Relaxed structures: Pt3Au

In Pt3Au, one Au atom in 9 was replaced by Ag or Cd. All runs used one cell of 36 atoms, in which the atoms and the lattice relaxed.

Pt3Au (C2/m), relaxed in PBEsol:
{"group": "C2/m", "cell": {"a": 4.812, "b": 2.779, "c": 9.405, "beta": 100.0}, "sites": [["Au", "2d", 0, 0.5, 0.5], ["Pt", "2a", 0, 0, 0], ["Pt", "4i", 0.2492, 0.5, 0.2452]]}

Pt3Au (C2/m), relaxed in r2SCAN:
{"group": "C2/m", "cell": {"a": 4.837, "b": 2.791, "c": 9.499, "beta": 99.81}, "sites": [["Au", "2d", 0, 0.5, 0.5], ["Pt", "2a", 0, 0, 0], ["Pt", "4i", 0.2484, 0.5, 0.2448]]}

Pt3Au (C2/m), relaxed in HSE06:
{"group": "C2/m", "cell": {"a": 4.808, "b": 2.779, "c": 9.534, "beta": 99.88}, "sites": [["Au", "2d", 0, 0.5, 0.5], ["Pt", "2a", 0, 0, 0], ["Pt", "4i", 0.248, 0.5, 0.2445]]}

Ag substituting for Au in Pt3Au (C2/m), 1 in 9, relaxed in PBEsol:
{"group": "C2/m", "cell": {"a": 14.428, "b": 8.326, "c": 9.41, "beta": 99.92}, "sites": [["Ag", "2c", 0, 0, 0.5], ["Au", "4h", 0, 0.3322, 0.5], ["Au", "4i", 0.1667, 0.5, 0.5004], ["Au", "8j", 0.1661, 0.1661, 0.4999], ["Pt", "2b", 0, 0.5, 0], ["Pt", "4g", 0, 0.1666, 0], ["Pt", "4i", 0.0828, 0, 0.2452], ["Pt", "4i", 0.0837, 0.5, 0.755], ["Pt", "4i", 0.1667, 0, 0.9993], ["Pt", "4i", 0.25, 0, 0.7537], ["Pt", "8j", 0.0829, 0.3331, 0.2456], ["Pt", "8j", 0.0836, 0.1665, 0.7546], ["Pt", "8j", 0.1668, 0.3336, 0.0007], ["Pt", "8j", 0.2497, 0.1667, 0.2452]]}

Ag substituting for Au in Pt3Au (C2/m), 1 in 9, relaxed in r2SCAN:
{"group": "C2/m", "cell": {"a": 14.494, "b": 8.365, "c": 9.508, "beta": 99.81}, "sites": [["Ag", "2c", 0, 0, 0.5], ["Au", "4h", 0, 0.3322, 0.5], ["Au", "4i", 0.1667, 0.5, 0.5008], ["Au", "8j", 0.166, 0.1661, 0.4998], ["Pt", "2b", 0, 0.5, 0], ["Pt", "4g", 0, 0.1667, 0], ["Pt", "4i", 0.0826, 0, 0.2447], ["Pt", "4i", 0.0839, 0.5, 0.7556], ["Pt", "4i", 0.1667, 0, 0.9991], ["Pt", "4i", 0.2499, 0.5, 0.2464], ["Pt", "8j", 0.0827, 0.333, 0.2455], ["Pt", "8j", 0.0838, 0.1665, 0.755], ["Pt", "8j", 0.1669, 0.3337, 0.001], ["Pt", "8j", 0.2495, 0.1667, 0.2446]]}

Ag substituting for Au in Pt3Au (C2/m), 1 in 9, relaxed in HSE06:
{"group": "C2/m", "cell": {"a": 14.406, "b": 8.332, "c": 9.542, "beta": 99.93}, "sites": [["Ag", "2c", 0, 0, 0.5], ["Au", "4h", 0, 0.3324, 0.5], ["Au", "4i", 0.1667, 0.5, 0.5009], ["Au", "8j", 0.1661, 0.1662, 0.4997], ["Pt", "2b", 0, 0.5, 0], ["Pt", "4g", 0, 0.1668, 0], ["Pt", "4i", 0.0824, 0, 0.2444], ["Pt", "4i", 0.0841, 0.5, 0.7561], ["Pt", "4i", 0.1668, 0, 0.9992], ["Pt", "4i", 0.2497, 0.5, 0.2463], ["Pt", "8j", 0.0826, 0.3331, 0.2451], ["Pt", "8j", 0.084, 0.1664, 0.7554], ["Pt", "8j", 0.1669, 0.3338, 0.0009], ["Pt", "8j", 0.2492, 0.1667, 0.2442]]}

Cd substituting for Au in Pt3Au (C2/m), 1 in 9, relaxed in PBEsol:
{"group": "C2/m", "cell": {"a": 14.439, "b": 8.34, "c": 9.418, "beta": 100.0}, "sites": [["Au", "4h", 0, 0.3331, 0.5], ["Au", "4i", 0.1667, 0.5, 0.501], ["Au", "8j", 0.1664, 0.1666, 0.4995], ["Cd", "2c", 0, 0, 0.5], ["Pt", "2b", 0, 0.5, 0], ["Pt", "4g", 0, 0.1667, 0], ["Pt", "4i", 0.083, 0, 0.2448], ["Pt", "4i", 0.0838, 0.5, 0.7556], ["Pt", "4i", 0.1668, 0, 0.9987], ["Pt", "4i", 0.2499, 0, 0.7527], ["Pt", "8j", 0.083, 0.3333, 0.2456], ["Pt", "8j", 0.0836, 0.1668, 0.7546], ["Pt", "8j", 0.1669, 0.3338, 0.0012], ["Pt", "8j", 0.2497, 0.1666, 0.2446]]}

Cd substituting for Au in Pt3Au (C2/m), 1 in 9, relaxed in r2SCAN:
{"group": "C2/m", "cell": {"a": 14.516, "b": 8.377, "c": 9.505, "beta": 99.8}, "sites": [["Au", "4h", 0, 0.333, 0.5], ["Au", "4i", 0.1668, 0.5, 0.5014], ["Au", "8j", 0.1663, 0.1666, 0.4993], ["Cd", "2c", 0, 0, 0.5], ["Pt", "2b", 0, 0.5, 0], ["Pt", "4g", 0, 0.1666, 0], ["Pt", "4i", 0.0826, 0, 0.2446], ["Pt", "4i", 0.0841, 0.5, 0.7562], ["Pt", "4i", 0.1667, 0, 0.9984], ["Pt", "4i", 0.2498, 0.5, 0.2475], ["Pt", "8j", 0.0827, 0.3333, 0.2454], ["Pt", "8j", 0.0839, 0.1667, 0.7545], ["Pt", "8j", 0.167, 0.3338, 0.0014], ["Pt", "8j", 0.2494, 0.1666, 0.244]]}

Cd substituting for Au in Pt3Au (C2/m), 1 in 9, relaxed in HSE06:
{"group": "C2/m", "cell": {"a": 14.45, "b": 8.341, "c": 9.519, "beta": 99.69}, "sites": [["Au", "4h", 0, 0.3332, 0.5], ["Au", "4i", 0.1668, 0.5, 0.5017], ["Au", "8j", 0.1665, 0.1667, 0.4991], ["Cd", "2c", 0, 0, 0.5], ["Pt", "2b", 0, 0.5, 0], ["Pt", "4g", 0, 0.1669, 0], ["Pt", "4i", 0.0823, 0, 0.2442], ["Pt", "4i", 0.0843, 0.5, 0.7566], ["Pt", "4i", 0.1668, 0, 0.9984], ["Pt", "4i", 0.2496, 0.5, 0.2474], ["Pt", "8j", 0.0826, 0.3334, 0.245], ["Pt", "8j", 0.084, 0.1665, 0.7546], ["Pt", "8j", 0.1669, 0.334, 0.0011], ["Pt", "8j", 0.2492, 0.1667, 0.2435]]}
